Relaxed structures from a DFT study of P on F's site in YOF (R-3m)

They can include metastable forms and reference structures, such as a clean host or a free molecule. Learned potentials proposed many of the starting structures, and made any amorphous part.

A periodic cell (F21O22PY22), relaxed in r2SCAN:
66
Lattice="7.5924 -6.5752 0 -7.5924 -2.1917 6.2998 -1.8981 -7.6711 -6.2998" pbc="T T T"
F -0.004 -8.796 -5.608
Y -1.854 -9.837 -4.561
Y 3.8 -13.145 -4.539
Y 1.893 -9.924 -4.503
O 1.922 -14.21 -3.955
O 0.031 -10.985 -3.97
O -1.906 -7.673 -4.005
O 3.794 -10.981 -3.94
O 1.818 -7.776 -3.947
O -0.013 -13.186 -2.274
O -5.738 -9.88 -2.299
O -1.841 -9.859 -2.3
O 5.701 -9.797 -2.333
O -3.75 -6.594 -2.275
O 0.015 -6.579 -2.301
O 1.887 -9.877 -2.195
Y -1.863 -7.686 -1.772
Y 0.058 -4.346 -1.788
Y -3.795 -10.982 -1.739
Y -0.007 -10.993 -1.71
Y -5.654 -7.685 -1.652
Y 1.884 -7.687 -1.683
Y 5.686 -7.664 -1.721
Y 3.841 -10.976 -1.644
F -3.851 -9.003 -0.808
F -1.7 -5.25 -0.794
F -5.683 -12.068 -0.664
F 1.807 -12.06 -0.7
F -1.901 -12.041 -0.669
F -7.641 -8.807 -0.689
F 3.819 -8.716 -0.703
F 1.89 -5.465 -0.667
F 0.02 -2.214 -0.701
F -0.125 -8.668 -0.552
P -3.347 -6.819 0.581
F -1.907 -14.236 0.699
F -3.815 -11.048 0.74
F 0.009 -10.946 0.698
F -5.869 -7.822 0.744
F 1.932 -7.671 0.709
F 5.712 -7.65 0.677
F 3.807 -4.401 0.685
F 0.092 -4.322 0.747
F -3.835 -4.138 0.746
Y -1.897 -12.067 1.747
Y -7.614 -8.786 1.748
Y -5.684 -5.458 1.678
Y -3.888 -8.99 1.778
Y 0.027 -8.79 1.778
Y 3.794 -8.712 1.77
Y 1.931 -5.49 1.764
Y -1.71 -5.299 1.766
O -1.9 -9.824 2.248
O 1.864 -9.863 2.314
O -7.583 -6.552 2.284
O -3.736 -6.596 2.304
O 0.006 -6.601 2.261
O -1.865 -3.177 2.329
O -3.828 -8.774 4.029
O -0.013 -8.778 4.027
O -5.609 -5.49 3.964
O -1.871 -5.489 4.02
Y -3.765 -6.587 4.6
Y 0.012 -6.601 4.584
Y -5.685 -3.302 4.576
F -1.899 -7.662 5.625

A periodic cell (F43O44PY44, charge -2), relaxed in r2SCAN:
132
Lattice="-1.8981 -1.0959 12.5995 -11.3886 2.1917 -6.2998 3.7962 -10.9587 -6.2998" pbc="T T T"
O -7.598 -8.771 -10.497
O -5.69 -7.662 -8.671
O -7.596 -4.314 -8.677
Y -7.598 -8.78 -8.21
Y -3.809 -8.779 -8.054
Y -5.714 -5.482 -8.053
F -7.591 -6.271 -7.109
F -1.924 -9.859 -6.983
F -3.813 -6.584 -6.997
F -9.478 -3.336 -6.958
P -7.598 -8.766 -5.732
F -3.792 -8.76 -5.581
F -0.023 -8.759 -5.621
F -9.504 -5.485 -5.558
F -5.674 -5.475 -5.574
F -1.918 -5.465 -5.613
F -7.578 -2.193 -5.632
F -9.447 1.065 -5.608
Y -1.909 -9.859 -4.557
Y 1.875 -9.847 -4.608
Y -0.01 -6.564 -4.558
Y -9.484 -3.297 -4.554
Y -5.685 -3.301 -4.563
Y -7.565 -0.021 -4.584
Y -5.693 -9.857 -4.486
Y -7.593 -6.569 -4.486
Y -3.797 -6.576 -4.533
O -1.888 -7.669 -3.994
O 1.881 -7.653 -4.033
O -3.787 -4.374 -3.986
O -7.588 -4.309 -3.975
O -9.474 -1.106 -4.031
O -5.651 -1.12 -4.038
O -5.579 -7.601 -3.842
O 1.889 -9.851 -2.372
O -11.388 -0.023 -2.376
O -7.517 -0.041 -2.374
O -1.894 -9.849 -2.278
O -0.001 -6.573 -2.283
O -9.506 -3.285 -2.277
O -5.682 -3.29 -2.278
O -1.884 -3.299 -2.268
O -3.805 0.015 -2.274
O -5.671 -9.867 -2.212
O -7.593 -6.551 -2.21
O -3.73 -6.543 -2.222
Y -9.484 -1.08 -1.755
Y -5.684 -1.102 -1.753
Y -5.669 -7.654 -1.69
Y -1.879 -7.67 -1.715
Y 1.915 -7.673 -1.748
Y -9.515 -7.649 -1.686
Y -7.595 -4.362 -1.726
Y -3.781 -4.38 -1.72
Y 0.006 -4.401 -1.722
Y -1.911 -1.103 -1.72
F -9.255 0.966 -0.859
F -7.592 -8.764 -0.665
F -3.771 -8.764 -0.654
F 0.024 -8.777 -0.682
F -5.681 -5.462 -0.661
F -9.518 -5.445 -0.687
F -7.595 -2.174 -0.689
F -3.8 -2.203 -0.698
F -0.004 -2.212 -0.674
F -1.867 -5.47 -0.643
F -0.002 -10.962 0.717
F -5.681 -7.666 0.71
F -1.892 -7.668 0.697
F -9.503 -7.62 0.694
F -7.611 -4.377 0.667
F -3.795 -4.387 0.69
F 0.014 -4.394 0.691
F -9.493 -1.079 0.698
F -5.689 -1.098 0.658
F -1.943 -1.117 0.665
Y -7.579 -8.757 1.692
Y -3.789 -8.769 1.743
Y -5.7 -5.478 1.732
Y -1.902 -5.483 1.744
Y -9.501 -5.448 1.715
Y -7.603 -2.179 1.727
Y -3.824 -2.202 1.716
Y 0.002 -2.218 1.689
Y 0.003 -8.764 1.77
Y -11.397 -2.173 1.756
O -5.68 -9.87 2.27
O -1.909 -9.866 2.303
O -7.594 -6.559 2.266
O -3.798 -6.576 2.29
O -0.01 -6.56 2.309
O -9.492 -3.251 2.269
O -5.733 -3.306 2.252
O -1.91 -3.293 2.269
O -7.531 -0.034 2.324
O -3.81 -0.003 2.27
O 1.778 -9.798 2.462
O -11.388 -0.124 2.457
O -3.876 -2.233 3.927
O -3.799 -8.754 4.009
O -5.689 -5.478 4.002
O -1.916 -5.483 4.01
O -7.588 -2.204 4.015
O -0.073 -8.724 4.076
O -11.391 -2.259 4.071
Y -5.708 -3.298 4.548
Y -1.913 -3.274 4.545
Y -3.788 -0.009 4.547
Y -1.921 -9.851 4.574
Y -3.808 -6.571 4.569
Y -0.019 -6.555 4.579
Y -9.488 -3.293 4.559
Y -11.383 -0.022 4.611
Y -7.573 -0.007 4.576
F -2.126 -1.227 5.426
F -0.029 -10.949 5.623
F -1.944 -7.647 5.648
F -7.602 -4.413 5.611
F -3.789 -4.377 5.612
F -0.017 -4.351 5.608
F -9.462 -1.114 5.611
F -5.677 -1.1 5.617
F -0.019 -6.557 6.98
F -5.691 -3.309 6.951
F -1.912 -3.281 7.017
F -7.575 -0.005 6.985
Y -3.796 -4.383 8.045
Y -5.68 -1.098 8.037
Y -1.901 -1.093 8.121
O -1.909 -5.483 8.602
O -3.863 -2.233 8.63
O -1.917 -1.104 10.391

A periodic cell (F43O44PY44), relaxed in r2SCAN:
132
Lattice="-1.8981 -1.0959 12.5995 -11.3886 2.1917 -6.2998 3.7962 -10.9587 -6.2998" pbc="T T T"
O -7.571 -8.746 -10.348
O -5.644 -7.683 -8.641
O -7.588 -4.321 -8.629
Y -7.554 -8.721 -8.107
Y -3.798 -8.813 -8.03
Y -5.712 -5.49 -8.027
F -7.665 -6.42 -7.261
F -1.895 -9.883 -6.964
F -3.831 -6.61 -6.959
F -9.506 -3.306 -6.967
F 0.003 -8.775 -5.606
F -1.934 -5.498 -5.607
F -9.523 -5.416 -5.59
F -7.584 -2.171 -5.633
F -9.468 1.089 -5.613
F -3.791 -8.847 -5.53
F -5.781 -5.467 -5.546
P -6.949 -8.386 -5.443
Y -1.858 -9.888 -4.553
Y 1.899 -9.859 -4.569
Y -3.82 -6.599 -4.613
Y -0.025 -6.578 -4.569
Y -5.666 -3.272 -4.559
Y -9.532 -3.222 -4.558
Y -7.544 -0.016 -4.576
Y -7.829 -6.306 -4.4
O -5.862 -7.766 -4.146
O -1.914 -7.681 -4.012
O 1.888 -7.659 -4.019
O -3.786 -4.41 -4.011
O -9.49 -1.077 -4.021
O -5.625 -1.108 -4.026
O -7.612 -4.187 -3.933
O -3.898 -6.645 -2.365
O -7.506 -0.054 -2.358
O -5.632 -9.908 -2.259
O -1.856 -9.855 -2.258
O 1.887 -9.867 -2.327
O -0.037 -6.573 -2.305
O -9.515 -3.284 -2.267
O -5.657 -3.291 -2.265
O -1.895 -3.299 -2.289
O -11.375 0.019 -2.311
O -3.765 0.004 -2.273
O -7.601 -6.517 -2.22
Y 1.883 -7.645 -1.769
Y -9.466 -1.101 -1.761
Y 0.045 -10.943 -1.704
Y -9.53 -7.652 -1.677
Y -5.737 -7.712 -1.72
Y -1.921 -7.679 -1.744
Y -3.799 -4.407 -1.744
Y -0.01 -4.401 -1.729
Y -7.584 -4.309 -1.668
Y -5.648 -1.104 -1.734
Y -1.87 -1.101 -1.734
F -9.285 0.887 -0.8
F -7.574 -8.771 -0.69
F -3.791 -8.769 -0.672
F 0.018 -8.737 -0.666
F -5.67 -5.489 -0.668
F -1.95 -5.516 -0.711
F -9.492 -5.447 -0.657
F -7.565 -2.186 -0.676
F -3.744 -2.212 -0.68
F 0.009 -2.195 -0.685
F 0.037 -10.943 0.701
F -9.478 -7.654 0.694
F -5.686 -7.678 0.666
F -1.913 -7.667 0.692
F -7.551 -4.387 0.706
F -3.781 -4.394 0.698
F -0.034 -4.38 0.674
F -9.435 -1.205 0.713
F -5.644 -1.148 0.671
F -1.88 -1.09 0.694
Y -7.559 -8.765 1.722
Y -9.484 -5.469 1.746
Y -3.761 -2.195 1.749
Y -0.001 -2.177 1.733
Y -3.793 -8.778 1.751
Y -0.059 -8.741 1.758
Y -5.67 -5.502 1.756
Y -1.912 -5.471 1.752
Y -7.515 -2.273 1.773
Y -11.393 -2.249 1.754
Y -9.363 0.745 1.837
O -5.67 -9.881 2.279
O -1.904 -9.865 2.311
O -7.581 -6.572 2.295
O -3.794 -6.593 2.31
O -0.023 -6.55 2.304
O -9.461 -3.283 2.297
O -5.629 -3.32 2.334
O -1.882 -3.286 2.306
O -3.78 -0.014 2.298
O 1.79 -9.777 2.391
O -11.362 -0.129 2.367
O -7.425 -0.133 2.366
O -3.801 -8.779 4.03
O -5.679 -5.5 4.033
O -1.906 -5.465 4.025
O -11.391 -2.246 4.047
O -0.046 -8.736 4.066
O -7.547 -2.243 4.056
O -3.741 -2.172 4.06
Y -1.909 -9.861 4.588
Y -3.793 -6.587 4.585
Y -0.013 -6.558 4.583
Y -9.473 -3.299 4.58
Y -5.649 -3.316 4.605
Y -1.858 -3.272 4.596
Y -11.374 -0.047 4.605
Y -7.514 -0.044 4.632
F 0.011 -10.957 5.625
F -1.926 -7.661 5.644
F -7.562 -4.417 5.648
F -3.771 -4.399 5.633
F 0.011 -4.359 5.631
F -9.457 -1.099 5.613
F -5.652 -1.104 5.642
F -1.737 -0.998 5.712
F -0.009 -6.577 6.991
F -5.646 -3.294 6.999
F -1.886 -3.263 6.997
F -7.554 -0.009 6.996
Y -3.778 -4.372 8.044
Y -5.634 -1.098 8.054
Y -1.79 -1.037 8.098
O -1.908 -5.494 8.589
O -3.753 -2.184 8.619
O -1.849 -1.076 10.346

A periodic cell (F43O44PY44, charge +2), relaxed in r2SCAN:
132
Lattice="-1.8981 -1.0959 12.5995 -11.3886 2.1917 -6.2998 3.7962 -10.9587 -6.2998" pbc="T T T"
O -7.585 -8.754 -10.355
O -5.692 -7.727 -8.567
O -7.583 -4.405 -8.559
Y -3.765 -8.804 -8.069
Y -7.619 -8.735 -8.113
Y -5.69 -5.503 -7.993
F -9.494 -3.14 -7.056
F -3.817 -6.615 -6.963
F -1.95 -9.857 -6.933
F -7.607 -6.577 -6.93
F -9.465 1.135 -5.67
F 0.029 -8.772 -5.618
F -1.928 -5.459 -5.607
F -9.547 -5.342 -5.639
F -7.592 -2.165 -5.636
F -5.715 -5.55 -5.461
F -3.73 -8.717 -5.429
P -7.284 -8.879 -5.298
Y 1.92 -9.847 -4.588
Y 0.021 -6.576 -4.559
Y -3.708 -6.508 -4.636
Y -5.691 -3.277 -4.562
Y -9.538 -3.21 -4.575
Y -7.567 -0.012 -4.601
Y -1.76 -9.862 -4.545
Y -7.824 -6.359 -4.519
O -6.214 -7.992 -4.32
O 1.91 -7.66 -4.015
O -1.847 -7.64 -3.999
O -3.769 -4.369 -3.996
O -7.642 -4.256 -3.981
O -9.511 -1.054 -4.039
O -5.669 -1.122 -4.031
O -5.589 -9.915 -2.351
O -3.954 -6.675 -2.447
O -7.518 -0.044 -2.403
O -1.848 -9.835 -2.263
O 1.905 -9.834 -2.311
O -7.585 -6.532 -2.3
O 0.007 -6.548 -2.276
O -9.511 -3.26 -2.289
O -5.697 -3.295 -2.271
O -1.88 -3.282 -2.293
O -11.347 0.049 -2.274
O -3.821 0.023 -2.251
Y 0.001 -4.343 -1.767
Y -9.452 -1.082 -1.782
Y 0.027 -10.945 -1.721
Y -5.746 -7.704 -1.696
Y -1.906 -7.663 -1.748
Y -9.548 -7.614 -1.707
Y 1.887 -7.647 -1.741
Y -3.817 -4.395 -1.744
Y -7.602 -4.338 -1.705
Y -5.684 -1.105 -1.723
Y -1.926 -1.103 -1.7
F -1.98 -5.507 -0.764
F -3.802 -8.758 -0.686
F -7.59 -8.747 -0.722
F 0.012 -8.734 -0.668
F -9.484 -5.458 -0.676
F -5.656 -5.51 -0.682
F -3.754 -2.238 -0.711
F 0.044 -2.176 -0.694
F -7.621 -2.163 -0.637
F -9.008 0.808 -0.605
F -5.712 -7.682 0.649
F -0.06 -4.374 0.644
F -0.079 -10.906 0.686
F -9.457 -7.66 0.684
F -1.93 -7.634 0.675
F -7.545 -4.423 0.696
F -3.778 -4.383 0.698
F -5.602 -1.164 0.653
F -1.893 -1.098 0.671
F -9.492 -1.183 0.895
Y -3.803 -8.753 1.737
Y -0.113 -8.686 1.749
Y -1.919 -5.443 1.741
Y -11.383 -2.311 1.655
Y -3.774 -2.202 1.747
Y -0.006 -2.172 1.718
Y -9.029 0.832 1.725
Y -7.574 -8.77 1.752
Y -9.46 -5.52 1.761
Y -5.668 -5.506 1.762
Y -7.506 -2.322 1.77
O -11.338 0.695 1.934
O -5.686 -9.856 2.278
O -1.937 -9.847 2.309
O -7.565 -6.602 2.339
O -3.795 -6.579 2.304
O -0.031 -6.522 2.301
O -9.478 -3.361 2.307
O -5.637 -3.339 2.33
O -1.87 -3.26 2.321
O -3.74 -0.009 2.301
O 1.729 -9.728 2.367
O -7.293 -0.176 2.36
O -11.379 -1.98 3.835
O -3.801 -8.755 4.021
O -1.906 -5.442 4.019
O -3.77 -2.178 4.033
O -0.071 -8.708 4.06
O -5.678 -5.5 4.058
O -7.567 -2.261 4.052
Y -1.923 -9.843 4.585
Y -3.778 -6.57 4.575
Y -0.019 -6.54 4.567
Y -9.479 -3.282 4.555
Y -5.652 -3.318 4.611
Y -1.873 -3.252 4.586
Y -7.497 -0.051 4.631
Y -11.371 0.081 4.615
F 0.02 -10.946 5.609
F 0.012 -4.325 5.628
F -9.49 -1.091 5.582
F -5.675 -1.11 5.632
F -1.933 -7.636 5.659
F -7.597 -4.455 5.661
F -3.719 -4.349 5.666
F -1.878 -1.049 5.672
F 0.015 -6.561 6.975
F -5.685 -3.307 6.978
F -7.594 0 6.981
F -1.825 -3.2 7.151
Y -3.79 -4.355 8.047
Y -5.75 -1.087 8.06
Y -2.157 -0.962 8.083
O -1.888 -5.497 8.57
O -3.894 -2.181 8.626
O -1.9 -1.092 10.295

A periodic cell (F43O44PY44, charge +4), relaxed in r2SCAN:
132
Lattice="-1.8981 -1.0959 12.5995 -11.3886 2.1917 -6.2998 3.7962 -10.9587 -6.2998" pbc="T T T"
O -7.577 -8.755 -10.337
O -5.702 -7.675 -8.567
O -7.578 -4.381 -8.586
Y -7.583 -8.757 -8.062
Y -3.78 -8.758 -8.035
Y -5.676 -5.466 -8.033
F -3.81 -6.591 -6.964
F -9.482 -3.207 -7.012
F -1.936 -9.831 -6.933
F -7.574 -6.476 -6.902
F -1.846 -5.512 -5.65
F -9.474 1.151 -5.652
F 0.053 -8.793 -5.632
F -7.595 -2.091 -5.643
F -3.776 -8.729 -5.456
F -9.527 -5.427 -5.511
F -5.637 -5.488 -5.445
P -7.573 -8.739 -5.154
Y -3.639 -6.511 -4.659
Y -1.754 -9.88 -4.555
Y 1.936 -9.867 -4.57
Y 0.062 -6.624 -4.57
Y -7.593 -6.07 -4.6
Y -9.56 -3.148 -4.577
Y -7.612 0.024 -4.551
O -8.843 -8.016 -4.46
O -6.311 -8.023 -4.451
Y -5.642 -3.166 -4.547
O -1.835 -7.658 -4.025
O 1.944 -7.693 -4.011
O -3.755 -4.384 -4.001
O -7.607 -4.088 -3.972
O -9.53 -1.029 -4.007
O -5.716 -1.047 -3.966
O -3.962 -6.697 -2.483
O -5.627 -9.893 -2.394
O -7.581 -6.49 -2.397
O 1.936 -9.859 -2.271
O -1.848 -9.844 -2.273
O 0.024 -6.589 -2.285
O -5.674 -3.262 -2.259
O -1.867 -3.32 -2.271
O -9.526 -3.246 -2.29
O -11.402 0.032 -2.273
O -7.61 0.009 -2.277
O -3.818 0.044 -2.242
Y -1.906 -7.677 -1.779
Y 1.918 -7.663 -1.751
Y 0.009 -4.381 -1.763
Y -9.434 -7.684 -1.676
Y -5.728 -7.691 -1.673
Y -3.816 -4.398 -1.738
Y -7.597 -4.292 -1.683
Y -9.512 -1.063 -1.737
Y -5.708 -1.068 -1.681
Y -1.953 -1.133 -1.672
F -7.581 -8.762 -0.762
F -1.981 -5.539 -0.77
F -3.818 -8.755 -0.701
F 0.032 -8.763 -0.676
F -9.475 -5.496 -0.717
F -5.675 -5.518 -0.705
F -3.767 -2.22 -0.701
F 0.046 -2.162 -0.695
F -7.633 -2.158 -0.627
F -9.427 1.066 -0.595
F -9.421 -7.674 0.636
F -5.728 -7.692 0.64
F -1.929 -7.654 0.649
F -0.055 -4.357 0.638
F -7.555 -4.412 0.676
F -3.797 -4.381 0.676
F -5.617 -1.132 0.672
F -1.898 -1.089 0.673
F 0.002 -10.889 0.849
F -9.523 -1.135 0.838
Y -0.161 -8.653 1.623
Y -11.36 -2.392 1.644
Y -3.832 -8.751 1.742
Y -9.445 -5.516 1.747
Y -5.669 -5.491 1.749
Y -1.935 -5.439 1.713
Y -3.787 -2.204 1.748
Y -0.031 -2.16 1.728
Y -9.067 0.851 1.715
Y -7.583 -8.763 1.779
Y -7.509 -2.308 1.778
O -11.376 0.753 1.802
O -5.7 -9.846 2.316
O -1.941 -9.81 2.289
O -7.56 -6.584 2.317
O -3.797 -6.582 2.281
O -0.048 -6.53 2.259
O -9.461 -3.347 2.298
O -5.655 -3.33 2.321
O -1.892 -3.275 2.302
O -7.345 -0.145 2.346
O -3.73 -0.007 2.317
O 0.197 -8.856 3.802
O -11.38 -1.997 3.829
O -3.787 -8.762 4.028
O -5.659 -5.488 4.042
O -1.889 -5.476 3.996
O -3.788 -2.192 4.024
O -7.565 -2.232 4.071
Y -3.762 -6.575 4.548
Y 0.023 -6.583 4.507
Y -1.872 -9.853 4.551
Y -9.471 -3.274 4.57
Y -5.655 -3.312 4.61
Y -1.894 -3.293 4.551
Y -7.507 -0.035 4.63
Y -3.759 -0.001 4.565
Y -11.375 0.038 4.651
F -1.777 -7.72 5.55
F 0.065 -10.929 5.594
F -0.011 -4.373 5.627
F -9.511 -1.048 5.585
F -7.622 -4.448 5.666
F -3.737 -4.361 5.678
F -1.956 -1.129 5.707
F -5.633 -1.049 5.678
F 0.046 -6.614 6.958
F -5.736 -3.277 6.966
F -7.622 0.009 6.99
F -1.837 -3.312 7.166
Y -2.295 -1.316 8.017
Y -3.8 -4.459 8.056
Y -5.799 -1.058 8.071
O -1.87 -5.553 8.577
O -4.021 -2.306 8.648
O -1.932 -1.124 10.209

A periodic cell (F43O44PY44, charge -1, atomic moments summing to 0.7 μB), relaxed in r2SCAN:
132
Lattice="-1.8981 -1.0959 12.5995 -11.3886 2.1917 -6.2998 3.7962 -10.9587 -6.2998" pbc="T T T"
O -7.594 -8.77 -10.515
O -5.688 -7.679 -8.678
O -7.59 -4.356 -8.629
Y -7.6 -8.776 -8.281
Y -3.803 -8.788 -8.061
Y -5.711 -5.5 -8.044
F -7.59 -6.456 -7.081
F -1.921 -9.856 -6.979
F -3.818 -6.593 -6.988
F -9.477 -3.308 -6.977
P -7.588 -8.804 -5.728
F -3.783 -8.757 -5.569
F -0.016 -8.753 -5.619
F -9.47 -5.483 -5.574
F -5.701 -5.491 -5.58
F -1.913 -5.466 -5.609
F -7.577 -2.205 -5.626
F -9.444 1.07 -5.638
Y -1.889 -9.855 -4.557
Y 1.871 -9.843 -4.623
Y 0.001 -6.556 -4.559
Y -9.481 -3.294 -4.557
Y -5.682 -3.299 -4.564
Y -7.568 -0.018 -4.591
Y -5.596 -9.841 -4.458
Y -3.784 -6.568 -4.534
Y -7.588 -6.543 -4.436
O -1.879 -7.663 -3.991
O 1.89 -7.652 -4.029
O -3.787 -4.379 -3.993
O -7.586 -4.331 -3.966
O -9.476 -1.104 -4.036
O -5.658 -1.119 -4.038
O -5.588 -7.603 -3.854
O 1.893 -9.857 -2.38
O -11.383 -0.008 -2.378
O -7.523 -0.037 -2.375
O -1.878 -9.85 -2.276
O 0.017 -6.571 -2.283
O -9.5 -3.277 -2.28
O -5.682 -3.287 -2.279
O -1.887 -3.298 -2.274
O -3.809 0.014 -2.274
O -5.651 -9.868 -2.221
O -7.589 -6.548 -2.213
O -3.729 -6.547 -2.228
Y -9.477 -1.074 -1.757
Y -1.867 -7.667 -1.715
Y 1.92 -7.681 -1.742
Y -9.521 -7.638 -1.683
Y -5.652 -7.648 -1.684
Y -3.78 -4.381 -1.719
Y 0.013 -4.389 -1.733
Y -7.593 -4.349 -1.709
Y -5.688 -1.099 -1.749
Y -1.924 -1.109 -1.708
F -9.252 0.962 -0.824
F -7.585 -8.758 -0.687
F -3.762 -8.763 -0.656
F 0.04 -8.778 -0.678
F -5.681 -5.464 -0.663
F -1.862 -5.468 -0.654
F -9.511 -5.442 -0.677
F -7.598 -2.172 -0.687
F -3.803 -2.205 -0.696
F 0.002 -2.207 -0.689
F 0.001 -10.956 0.721
F -5.678 -7.665 0.701
F -1.882 -7.666 0.696
F -9.498 -7.621 0.685
F -7.606 -4.375 0.678
F -3.793 -4.39 0.689
F 0.018 -4.393 0.684
F -9.479 -1.079 0.72
F -5.693 -1.101 0.666
F -1.94 -1.118 0.661
Y -7.566 -8.758 1.677
Y -3.783 -8.765 1.741
Y -9.496 -5.457 1.728
Y -5.698 -5.481 1.737
Y -1.9 -5.482 1.739
Y -11.389 -2.152 1.739
Y -7.597 -2.189 1.735
Y -3.821 -2.205 1.716
Y 0.005 -2.224 1.673
Y -0.001 -8.75 1.769
O -5.674 -9.867 2.262
O -1.902 -9.86 2.303
O -7.592 -6.567 2.272
O -3.795 -6.576 2.292
O -0.001 -6.558 2.304
O -9.494 -3.268 2.286
O -5.726 -3.312 2.262
O -1.903 -3.295 2.266
O -7.515 -0.031 2.334
O -3.804 -0.002 2.267
O 1.798 -9.792 2.444
O -11.384 -0.023 2.365
O -3.867 -2.233 3.931
O -3.799 -8.757 4.008
O -5.696 -5.493 4.008
O -1.91 -5.479 4.009
O -11.384 -2.204 4.03
O -7.584 -2.208 4.019
O -0.06 -8.722 4.069
Y -1.914 -3.271 4.541
Y -3.782 -0.019 4.542
Y -1.919 -9.848 4.573
Y -3.803 -6.574 4.57
Y -0.014 -6.549 4.582
Y -9.488 -3.291 4.562
Y -5.702 -3.307 4.555
Y -11.378 0.001 4.58
Y -7.552 -0.015 4.593
F -2.103 -1.219 5.436
F -0.027 -10.946 5.617
F -1.933 -7.645 5.645
F -7.596 -4.416 5.613
F -3.787 -4.38 5.612
F -0.012 -4.334 5.609
F -9.46 -1.118 5.605
F -5.667 -1.103 5.618
F -0.011 -6.541 6.984
F -5.688 -3.306 6.96
F -1.917 -3.263 7.023
F -7.569 -0.007 6.985
Y -3.795 -4.382 8.041
Y -5.695 -1.097 8.041
Y -1.985 -1.072 8.148
O -1.899 -5.473 8.598
O -3.866 -2.223 8.634
O -1.926 -1.098 10.379

A periodic cell (F43O44PY44, charge +1, atomic moments summing to 0.6 μB), relaxed in r2SCAN:
132
Lattice="-1.8981 -1.0959 12.5995 -11.3886 2.1917 -6.2998 3.7962 -10.9587 -6.2998" pbc="T T T"
O -7.578 -8.751 -10.361
O -5.667 -7.695 -8.616
O -7.585 -4.335 -8.615
Y -7.584 -8.746 -8.165
Y -3.789 -8.81 -8.04
Y -5.709 -5.484 -8.032
F -7.647 -6.466 -7.212
F -1.909 -9.87 -6.953
F -9.501 -3.277 -6.982
F -3.84 -6.617 -6.946
F 0.007 -8.772 -5.607
F -1.926 -5.501 -5.606
F -9.521 -5.396 -5.599
F -7.58 -2.157 -5.639
F -9.469 1.104 -5.627
F -3.823 -8.838 -5.5
F -5.792 -5.503 -5.512
P -6.915 -8.351 -5.422
Y -1.845 -9.886 -4.552
Y 1.894 -9.849 -4.586
Y -3.768 -6.573 -4.609
Y -0.001 -6.573 -4.569
Y -5.665 -3.257 -4.556
Y -9.539 -3.2 -4.562
Y -7.554 -0.008 -4.579
Y -7.83 -6.24 -4.395
O -5.928 -7.807 -4.17
O -1.899 -7.672 -4.013
O 1.9 -7.658 -4.022
O -3.78 -4.408 -4.015
O -9.494 -1.064 -4.028
O -5.639 -1.1 -4.018
O -7.618 -4.154 -3.929
O -3.908 -6.653 -2.38
O -5.615 -9.891 -2.277
O -1.855 -9.852 -2.26
O 1.891 -9.866 -2.339
O -0.02 -6.572 -2.304
O -9.516 -3.267 -2.264
O -5.654 -3.287 -2.263
O -1.896 -3.298 -2.29
O -11.385 0.018 -2.326
O -7.523 -0.042 -2.349
O -3.774 0.005 -2.266
O -7.582 -6.504 -2.232
Y 1.896 -7.648 -1.768
Y -9.472 -1.088 -1.764
Y 0.041 -10.939 -1.71
Y -9.514 -7.655 -1.689
Y -5.722 -7.702 -1.672
Y -1.907 -7.679 -1.744
Y -3.799 -4.403 -1.739
Y -0.003 -4.392 -1.741
Y -7.584 -4.294 -1.657
Y -5.658 -1.098 -1.723
Y -1.884 -1.106 -1.713
F -9.325 0.929 -0.788
F -7.574 -8.767 -0.703
F -3.785 -8.76 -0.665
F 0.029 -8.746 -0.67
F -5.662 -5.491 -0.662
F -1.951 -5.521 -0.725
F -9.485 -5.447 -0.663
F -7.563 -2.182 -0.669
F -3.748 -2.216 -0.679
F 0.013 -2.195 -0.691
F 0.033 -10.955 0.706
F -9.468 -7.655 0.685
F -5.689 -7.681 0.666
F -1.897 -7.669 0.691
F -7.546 -4.392 0.711
F -3.779 -4.396 0.696
F -0.039 -4.381 0.666
F -9.425 -1.203 0.712
F -5.638 -1.145 0.675
F -1.884 -1.091 0.689
Y -7.56 -8.763 1.726
Y -9.48 -5.469 1.744
Y -1.909 -5.476 1.745
Y -11.388 -2.229 1.741
Y -0.006 -2.188 1.711
Y -3.783 -8.776 1.754
Y -0.044 -8.744 1.751
Y -5.663 -5.5 1.763
Y -7.506 -2.288 1.78
Y -3.76 -2.197 1.752
Y -9.307 0.732 1.826
O -5.673 -9.871 2.284
O -1.894 -9.861 2.311
O 1.851 -9.808 2.35
O -7.576 -6.578 2.302
O -3.789 -6.594 2.306
O -0.014 -6.552 2.302
O -9.463 -3.282 2.299
O -5.623 -3.322 2.342
O -1.884 -3.291 2.3
O -11.36 -0.042 2.313
O -3.777 -0.011 2.298
O -7.412 -0.145 2.369
O -3.795 -8.776 4.032
O -0.017 -8.747 4.042
O -5.675 -5.504 4.038
O -1.901 -5.469 4.019
O -11.386 -2.204 4.016
O -7.545 -2.249 4.065
O -3.734 -2.168 4.068
Y -1.899 -9.858 4.586
Y -3.785 -6.586 4.581
Y -0.003 -6.558 4.58
Y -9.475 -3.292 4.577
Y -5.644 -3.317 4.614
Y -1.861 -3.285 4.585
Y -11.37 -0.024 4.586
Y -7.508 -0.046 4.64
F 0.015 -10.951 5.621
F -1.907 -7.663 5.637
F -3.768 -4.403 5.636
F 0.004 -4.344 5.634
F -9.46 -1.083 5.604
F -5.651 -1.1 5.645
F -7.561 -4.436 5.661
F -1.703 -0.974 5.737
F 0.002 -6.562 6.992
F -5.65 -3.288 7.006
F -1.903 -3.255 7.001
F -7.557 -0.005 7
Y -3.781 -4.379 8.044
Y -5.66 -1.091 8.059
Y -1.898 -1.091 8.097
O -1.899 -5.484 8.583
O -3.77 -2.185 8.623
O -1.869 -1.085 10.338
